Relaxed structures: Nb3Al

In Nb3Al, a fraction x of the Al atoms was replaced by Ga. Every composition used one cell of 8 atoms with 2 of these sites, and the atoms and the lattice relaxed.

Nb3Al (Pm-3n), relaxed in LDA (VASP):
{"group": "Pm-3n", "cell": {"a": 5.106}, "sites": [["Al", "2a", 0, 0, 0], ["Nb", "6c", 0, 0.5, 0.25]]}

Nb3Al (Pm-3n), relaxed in MS0 (VASP):
{"group": "Pm-3n", "cell": {"a": 5.166}, "sites": [["Al", "2a", 0, 0, 0], ["Nb", "6c", 0, 0.5, 0.25]]}

Nb3Al (Pm-3n), relaxed in LAK (VASP):
{"group": "Pm-3n", "cell": {"a": 5.251}, "sites": [["Al", "2a", 0, 0, 0], ["Nb", "6c", 0, 0.5, 0.25]]}

Nb3Al (Pm-3n), relaxed in HISS (our DFT code):
{"group": "Pm-3n", "cell": {"a": 5.162}, "sites": [["Al", "2a", 0, 0, 0], ["Nb", "6c", 0, 0.5, 0.25]]}

Nb3Al (Pm-3n), relaxed in HSE06 (our DFT code):
{"group": "Pm-3n", "cell": {"a": 5.164}, "sites": [["Al", "2a", 0, 0, 0], ["Nb", "6c", 0, 0.5, 0.25]]}

Nb6AlGa (Pm-3), relaxed in r2SCAN (our DFT code):
{"group": "Pm-3", "cell": {"a": 5.171}, "sites": [["Al", "1b", 0.5, 0.5, 0.5], ["Ga", "1a", 0, 0, 0], ["Nb", "6f", 0, 0.5, 0.2532]]}

Nb6AlGa (Pm-3), relaxed in LDA (VASP):
{"group": "Pm-3", "cell": {"a": 5.092}, "sites": [["Al", "1b", 0.5, 0.5, 0.5], ["Ga", "1a", 0, 0, 0], ["Nb", "6f", 0, 0.5, 0.2533]]}

Nb6AlGa (Pm-3), relaxed in MS0 (VASP):
{"group": "Pm-3", "cell": {"a": 5.151}, "sites": [["Al", "1b", 0.5, 0.5, 0.5], ["Ga", "1a", 0, 0, 0], ["Nb", "6f", 0, 0.5, 0.2525]]}

Nb6AlGa (Pm-3), relaxed in LAK (VASP):
{"group": "Pm-3", "cell": {"a": 5.242}, "sites": [["Al", "1b", 0.5, 0.5, 0.5], ["Ga", "1a", 0, 0, 0], ["Nb", "6f", 0, 0.5, 0.2524]]}

Nb6AlGa (Pm-3), relaxed in HISS (our DFT code):
{"group": "Pm-3", "cell": {"a": 5.146}, "sites": [["Al", "1b", 0.5, 0.5, 0.5], ["Ga", "1a", 0, 0, 0], ["Nb", "6f", 0, 0.5, 0.2562]]}

Nb6AlGa (Pm-3), relaxed in HSE06 (our DFT code):
{"group": "Pm-3", "cell": {"a": 5.154}, "sites": [["Al", "1b", 0.5, 0.5, 0.5], ["Ga", "1a", 0, 0, 0], ["Nb", "6f", 0, 0.5, 0.2559]]}

Nb3Ga (Pm-3n), relaxed in r2SCAN (our DFT code):
{"group": "Pm-3n", "cell": {"a": 5.161}, "sites": [["Ga", "2a", 0, 0, 0], ["Nb", "6c", 0, 0.5, 0.25]]}

Nb3Ga (Pm-3n), relaxed in LDA (VASP):
{"group": "Pm-3n", "cell": {"a": 5.08}, "sites": [["Ga", "2a", 0, 0, 0], ["Nb", "6c", 0, 0.5, 0.25]]}

Nb3Ga (Pm-3n), relaxed in MS0 (VASP):
{"group": "Pm-3n", "cell": {"a": 5.138}, "sites": [["Ga", "2a", 0, 0, 0], ["Nb", "6c", 0, 0.5, 0.25]]}

Nb3Ga (Pm-3n), relaxed in HISS (our DFT code):
{"group": "Pm-3n", "cell": {"a": 5.142}, "sites": [["Ga", "2a", 0, 0, 0], ["Nb", "6c", 0, 0.5, 0.25]]}

Nb3Ga (Pm-3n), relaxed in HSE06 (our DFT code):
{"group": "Pm-3n", "cell": {"a": 5.149}, "sites": [["Ga", "2a", 0, 0, 0], ["Nb", "6c", 0, 0.5, 0.25]]}
